Relaxed structures: AgNi2IO6

Biaxial strain was applied to AgNi2IO6 in the (0001) plane. Positive strain is tensile. Indices refer to the conventional cell of the ordered crystal (R3). The atoms and the rest of the lattice relaxed, so that the only stress is the imposed one.

AgNi2IO6 (R3), spin-polarized, not the ground state, relaxed in PBEsol:
{"group": "R3", "cell": {"a": 5.229, "c": 14.383}, "sites": [["Ag", "3a", 0, 0, 0.0023], ["I", "3a", 0, 0, 0.5236], ["Ni", "3a", 0, 0, 0.2077], ["Ni", "3a", 0, 0, 0.7251], ["O", "9b", 0.0068, 0.3349, 0.1222], ["O", "9b", 0.0738, 0.7157, 0.2757]]}

AgNi2IO6 (R3), spin-polarized, not the ground state, relaxed in r2SCAN:
{"group": "R3", "cell": {"a": 5.249, "c": 14.476}, "sites": [["Ag", "3a", 0, 0, 0.0002], ["I", "3a", 0, 0, 0.475], ["Ni", "3a", 0, 0, 0.2771], ["Ni", "3a", 0, 0, 0.7939], ["O", "9b", 0.0205, 0.3529, 0.2089], ["O", "9b", 0.0301, 0.6147, 0.0582]]}

AgNi2IO6 (R3), spin-polarized, not the ground state, relaxed in HISS:
{"group": "R3", "cell": {"a": 5.235, "c": 14.472}, "sites": [["Ag", "3a", 0, 0, 0.0029], ["I", "3a", 0, 0, 0.4741], ["Ni", "3a", 0, 0, 0.2765], ["Ni", "3a", 0, 0, 0.7941], ["O", "9b", 0.0315, 0.3593, 0.2071], ["O", "9b", 0.0348, 0.6148, 0.0595]]}

AgNi2IO6 (R3), -2% biaxial strain in the (0001) plane, spin-polarized, not the ground state, relaxed in HSE06:
{"group": "R3", "cell": {"a": 5.156, "c": 14.799}, "sites": [["Ag", "3a", 0, 0, 0.9985], ["I", "3a", 0, 0, 0.4737], ["Ni", "3a", 0, 0, 0.2788], ["Ni", "3a", 0, 0, 0.796], ["O", "9b", 0.0255, 0.3543, 0.2071], ["O", "9b", 0.0296, 0.614, 0.0598]]}

AgNi2IO6 (R3), -2% biaxial strain in the (0001) plane, spin-polarized, not the ground state, relaxed in PBEsol:
{"group": "R3", "cell": {"a": 5.124, "c": 14.723}, "sites": [["Ag", "3a", 0, 0, 0.0055], ["I", "3a", 0, 0, 0.5245], ["Ni", "3a", 0, 0, 0.2062], ["Ni", "3a", 0, 0, 0.7228], ["O", "9b", 0.0066, 0.3354, 0.1228], ["O", "9b", 0.0711, 0.716, 0.275]]}

AgNi2IO6 (R3), -2% biaxial strain in the (0001) plane, spin-polarized, not the ground state, relaxed in r2SCAN:
{"group": "R3", "cell": {"a": 5.145, "c": 14.765}, "sites": [["Ag", "3a", 0, 0, 0.0038], ["I", "3a", 0, 0, 0.5256], ["Ni", "3a", 0, 0, 0.2045], ["Ni", "3a", 0, 0, 0.7209], ["O", "9b", 0.0018, 0.3166, 0.4582], ["O", "9b", 0.0786, 0.7187, 0.2743]]}

AgNi2IO6 (R3), -2% biaxial strain in the (0001) plane, spin-polarized, not the ground state, relaxed in HISS:
{"group": "R3", "cell": {"a": 5.131, "c": 14.724}, "sites": [["Ag", "3a", 0, 0, 0.0012], ["I", "3a", 0, 0, 0.5264], ["Ni", "3a", 0, 0, 0.204], ["Ni", "3a", 0, 0, 0.7217], ["O", "9b", 0.0063, 0.3107, 0.46], ["O", "9b", 0.0833, 0.7187, 0.273]]}

AgNi2IO6 (R3), -1% biaxial strain in the (0001) plane, spin-polarized, not the ground state, relaxed in HSE06:
{"group": "R3", "cell": {"a": 5.208, "c": 14.667}, "sites": [["Ag", "3a", 0, 0, 0.0007], ["I", "3a", 0, 0, 0.474], ["Ni", "3a", 0, 0, 0.2779], ["Ni", "3a", 0, 0, 0.7951], ["O", "9b", 0.0266, 0.3559, 0.2073], ["O", "9b", 0.0314, 0.614, 0.0594]]}

AgNi2IO6 (R3), -1% biaxial strain in the (0001) plane, spin-polarized, not the ground state, relaxed in PBEsol:
{"group": "R3", "cell": {"a": 5.177, "c": 14.552}, "sites": [["Ag", "3a", 0, 0, 0.9962], ["I", "3a", 0, 0, 0.476], ["Ni", "3a", 0, 0, 0.2761], ["Ni", "3a", 0, 0, 0.793], ["O", "9b", 0.0017, 0.34, 0.2109], ["O", "9b", 0.0232, 0.6173, 0.0579]]}

AgNi2IO6 (R3), -1% biaxial strain in the (0001) plane, spin-polarized, not the ground state, relaxed in r2SCAN:
{"group": "R3", "cell": {"a": 5.198, "c": 14.617}, "sites": [["Ag", "3a", 0, 0, 0.0018], ["I", "3a", 0, 0, 0.5253], ["Ni", "3a", 0, 0, 0.2053], ["Ni", "3a", 0, 0, 0.7219], ["O", "9b", 0.0012, 0.3151, 0.458], ["O", "9b", 0.0804, 0.7188, 0.2747]]}

AgNi2IO6 (R3), -1% biaxial strain in the (0001) plane, spin-polarized, not the ground state, relaxed in HISS:
{"group": "R3", "cell": {"a": 5.183, "c": 14.593}, "sites": [["Ag", "3a", 0, 0, 0.9991], ["I", "3a", 0, 0, 0.5261], ["Ni", "3a", 0, 0, 0.2049], ["Ni", "3a", 0, 0, 0.7227], ["O", "9b", 0.0059, 0.3092, 0.4598], ["O", "9b", 0.0852, 0.7188, 0.2734]]}

AgNi2IO6 (R3), +1% biaxial strain in the (0001) plane, spin-polarized, not the ground state, relaxed in HSE06:
{"group": "R3", "cell": {"a": 5.313, "c": 14.421}, "sites": [["Ag", "3a", 0, 0, 0.9951], ["I", "3a", 0, 0, 0.5254], ["Ni", "3a", 0, 0, 0.2069], ["Ni", "3a", 0, 0, 0.7238], ["O", "9b", 0.0036, 0.3078, 0.459], ["O", "9b", 0.087, 0.7185, 0.2748]]}

AgNi2IO6 (R3), +1% biaxial strain in the (0001) plane, spin-polarized, not the ground state, relaxed in PBEsol:
{"group": "R3", "cell": {"a": 5.281, "c": 14.217}, "sites": [["Ag", "3a", 0, 0, 0.0008], ["I", "3a", 0, 0, 0.5231], ["Ni", "3a", 0, 0, 0.2085], ["Ni", "3a", 0, 0, 0.7264], ["O", "9b", 0.0063, 0.3344, 0.1218], ["O", "9b", 0.0746, 0.715, 0.276]]}

AgNi2IO6 (R3), +1% biaxial strain in the (0001) plane, spin-polarized, not the ground state, relaxed in r2SCAN:
{"group": "R3", "cell": {"a": 5.303, "c": 14.337}, "sites": [["Ag", "3a", 0, 0, 0.998], ["I", "3a", 0, 0, 0.5246], ["Ni", "3a", 0, 0, 0.207], ["Ni", "3a", 0, 0, 0.7238], ["O", "9b", 0.0004, 0.3124, 0.4574], ["O", "9b", 0.0831, 0.7179, 0.2756]]}

AgNi2IO6 (R3), +1% biaxial strain in the (0001) plane, spin-polarized, not the ground state, relaxed in HISS:
{"group": "R3", "cell": {"a": 5.288, "c": 14.349}, "sites": [["Ag", "3a", 0, 0, 0.9951], ["I", "3a", 0, 0, 0.5255], ["Ni", "3a", 0, 0, 0.2071], ["Ni", "3a", 0, 0, 0.7243], ["O", "9b", 0.0055, 0.306, 0.4593], ["O", "9b", 0.0879, 0.7178, 0.2741]]}

AgNi2IO6 (R3), +2% biaxial strain in the (0001) plane, spin-polarized, not the ground state, relaxed in HSE06:
{"group": "R3", "cell": {"a": 5.366, "c": 14.306}, "sites": [["Ag", "3a", 0, 0, 0.007], ["I", "3a", 0, 0, 0.4749], ["Ni", "3a", 0, 0, 0.2755], ["Ni", "3a", 0, 0, 0.7921], ["O", "9b", 0.0306, 0.3604, 0.2079], ["O", "9b", 0.0371, 0.6157, 0.0582]]}

AgNi2IO6 (R3), +2% biaxial strain in the (0001) plane, spin-polarized, not the ground state, relaxed in PBEsol:
{"group": "R3", "cell": {"a": 5.334, "c": 14.054}, "sites": [["Ag", "3a", 0, 0, 0.9995], ["I", "3a", 0, 0, 0.5226], ["Ni", "3a", 0, 0, 0.2092], ["Ni", "3a", 0, 0, 0.7278], ["O", "9b", 0, 0.3384, 0.7882], ["O", "9b", 0.0752, 0.7142, 0.2762]]}

AgNi2IO6 (R3), +2% biaxial strain in the (0001) plane, spin-polarized, not the ground state, relaxed in r2SCAN:
{"group": "R3", "cell": {"a": 5.355, "c": 14.206}, "sites": [["Ag", "3a", 0, 0, 0.0038], ["I", "3a", 0, 0, 0.4757], ["Ni", "3a", 0, 0, 0.2753], ["Ni", "3a", 0, 0, 0.792], ["O", "9b", 0.0224, 0.3556, 0.2095], ["O", "9b", 0.0338, 0.6164, 0.0574]]}

AgNi2IO6 (R3), +2% biaxial strain in the (0001) plane, spin-polarized, not the ground state, relaxed in HISS:
{"group": "R3", "cell": {"a": 5.341, "c": 14.236}, "sites": [["Ag", "3a", 0, 0, 0.9931], ["I", "3a", 0, 0, 0.5252], ["Ni", "3a", 0, 0, 0.2083], ["Ni", "3a", 0, 0, 0.7251], ["O", "9b", 0.0056, 0.3045, 0.4591], ["O", "9b", 0.0892, 0.7171, 0.2745]]}

AgNi2IO6 (R3), +2% biaxial strain in the (0001) plane, other dimensions held, spin-polarized, not the ground state, relaxed in HSE06:
{"group": "R3", "cell": {"a": 5.366, "c": 14.54}, "sites": [["Ag", "3a", 0, 0, 0.0058], ["I", "3a", 0, 0, 0.4746], ["Ni", "3a", 0, 0, 0.2761], ["Ni", "3a", 0, 0, 0.7924], ["O", "9b", 0.0313, 0.3604, 0.2072], ["O", "9b", 0.0369, 0.6154, 0.059]]}

AgNi2IO6 (R3), +2% biaxial strain in the (0001) plane, other dimensions held, spin-polarized, not the ground state, relaxed in PBEsol:
{"group": "R3", "cell": {"a": 5.334, "c": 14.383}, "sites": [["Ag", "3a", 0, 0, 0.0017], ["I", "3a", 0, 0, 0.5243], ["Ni", "3a", 0, 0, 0.2073], ["Ni", "3a", 0, 0, 0.7305], ["O", "9b", 0.0054, 0.334, 0.1219], ["O", "9b", 0.0739, 0.7149, 0.2743]]}

AgNi2IO6 (R3), +2% biaxial strain in the (0001) plane, other dimensions held, spin-polarized, not the ground state, relaxed in r2SCAN:
{"group": "R3", "cell": {"a": 5.355, "c": 14.475}, "sites": [["Ag", "3a", 0, 0, 0.0019], ["I", "3a", 0, 0, 0.4753], ["Ni", "3a", 0, 0, 0.2761], ["Ni", "3a", 0, 0, 0.7924], ["O", "9b", 0.0235, 0.3556, 0.2088], ["O", "9b", 0.0335, 0.6164, 0.0585]]}

AgNi2IO6 (R3), +2% biaxial strain in the (0001) plane, other dimensions held, spin-polarized, not the ground state, relaxed in HISS:
{"group": "R3", "cell": {"a": 5.341, "c": 14.468}, "sites": [["Ag", "3a", 0, 0, 0.994], ["I", "3a", 0, 0, 0.5256], ["Ni", "3a", 0, 0, 0.2078], ["Ni", "3a", 0, 0, 0.7246], ["O", "9b", 0.0063, 0.3045, 0.4598], ["O", "9b", 0.0893, 0.7175, 0.2736]]}
